Relaxed structures: Sc6ZnIn

In Sc6ZnIn, one Zn atom in 4 was replaced by Cd or Hg. All runs used one cell of 32 atoms, in which the atoms and the lattice relaxed.

Sc6ZnIn (P4/mmm), relaxed in HSE06:
{"group": "P4/mmm", "cell": {"a": 4.492, "c": 8.934}, "sites": [["In", "1d", 0.5, 0.5, 0.5], ["Sc", "1a", 0, 0, 0], ["Sc", "1b", 0, 0, 0.5], ["Sc", "4i", 0, 0.5, 0.241], ["Zn", "1c", 0.5, 0.5, 0]]}

Cd substituting for Zn in Sc6ZnIn (P4/mmm), 1 in 4, relaxed in r2SCAN:
{"group": "I4/mmm", "cell": {"a": 8.958, "c": 17.844}, "sites": [["Cd", "2b", 0, 0, 0.5], ["In", "4d", 0, 0.5, 0.25], ["In", "4e", 0, 0, 0.2513], ["Sc", "8f", 0.25, 0.25, 0.25], ["Sc", "8h", 0.2454, 0.2454, 0], ["Sc", "16n", 0, 0.2492, 0.1212], ["Sc", "16n", 0, 0.2541, 0.379], ["Zn", "2a", 0, 0, 0], ["Zn", "4c", 0, 0.5, 0]]}

Cd substituting for Zn in Sc6ZnIn (P4/mmm), 1 in 4, relaxed in PBEsol:
{"group": "I4/mmm", "cell": {"a": 8.837, "c": 17.611}, "sites": [["Cd", "2a", 0, 0, 0], ["In", "4d", 0, 0.5, 0.25], ["In", "4e", 0, 0, 0.249], ["Sc", "8f", 0.25, 0.25, 0.25], ["Sc", "8h", 0.246, 0.246, 0.5], ["Sc", "16n", 0, 0.2495, 0.3788], ["Sc", "16n", 0, 0.254, 0.1215], ["Zn", "2b", 0, 0, 0.5], ["Zn", "4c", 0, 0.5, 0]]}

Cd substituting for Zn in Sc6ZnIn (P4/mmm), 1 in 4, relaxed in HSE06:
{"group": "I4/mmm", "cell": {"a": 9.006, "c": 17.945}, "sites": [["Cd", "2a", 0, 0, 0], ["In", "4d", 0, 0.5, 0.25], ["In", "4e", 0, 0, 0.2487], ["Sc", "8f", 0.25, 0.25, 0.25], ["Sc", "8h", 0.2456, 0.2456, 0.5], ["Sc", "16n", 0, 0.2491, 0.378], ["Sc", "16n", 0, 0.2534, 0.1214], ["Zn", "2b", 0, 0, 0.5], ["Zn", "4c", 0, 0.5, 0]]}

Hg substituting for Zn in Sc6ZnIn (P4/mmm), 1 in 4, relaxed in r2SCAN:
{"group": "I4/mmm", "cell": {"a": 8.948, "c": 17.812}, "sites": [["Hg", "2a", 0, 0, 0], ["In", "4d", 0, 0.5, 0.25], ["In", "4e", 0, 0, 0.2494], ["Sc", "8f", 0.25, 0.25, 0.25], ["Sc", "8h", 0.2461, 0.2461, 0.5], ["Sc", "16n", 0, 0.25, 0.3793], ["Sc", "16n", 0, 0.2527, 0.1207], ["Zn", "2b", 0, 0, 0.5], ["Zn", "4c", 0, 0.5, 0]]}

Hg substituting for Zn in Sc6ZnIn (P4/mmm), 1 in 4, relaxed in PBEsol:
{"group": "I4/mmm", "cell": {"a": 8.827, "c": 17.585}, "sites": [["Hg", "2b", 0, 0, 0.5], ["In", "4d", 0, 0.5, 0.25], ["In", "4e", 0, 0, 0.2505], ["Sc", "8f", 0.25, 0.25, 0.25], ["Sc", "8h", 0.247, 0.247, 0], ["Sc", "16n", 0, 0.25, 0.1208], ["Sc", "16n", 0, 0.2529, 0.3788], ["Zn", "2a", 0, 0, 0], ["Zn", "4c", 0, 0.5, 0]]}

Hg substituting for Zn in Sc6ZnIn (P4/mmm), 1 in 4, relaxed in HSE06:
{"group": "I4/mmm", "cell": {"a": 8.998, "c": 17.906}, "sites": [["Hg", "2b", 0, 0, 0.5], ["In", "4d", 0, 0.5, 0.25], ["In", "4e", 0, 0, 0.2507], ["Sc", "8f", 0.25, 0.25, 0.25], ["Sc", "8h", 0.2465, 0.2465, 0], ["Sc", "16n", 0, 0.2499, 0.1214], ["Sc", "16n", 0, 0.2521, 0.3788], ["Zn", "2a", 0, 0, 0], ["Zn", "4c", 0, 0.5, 0]]}
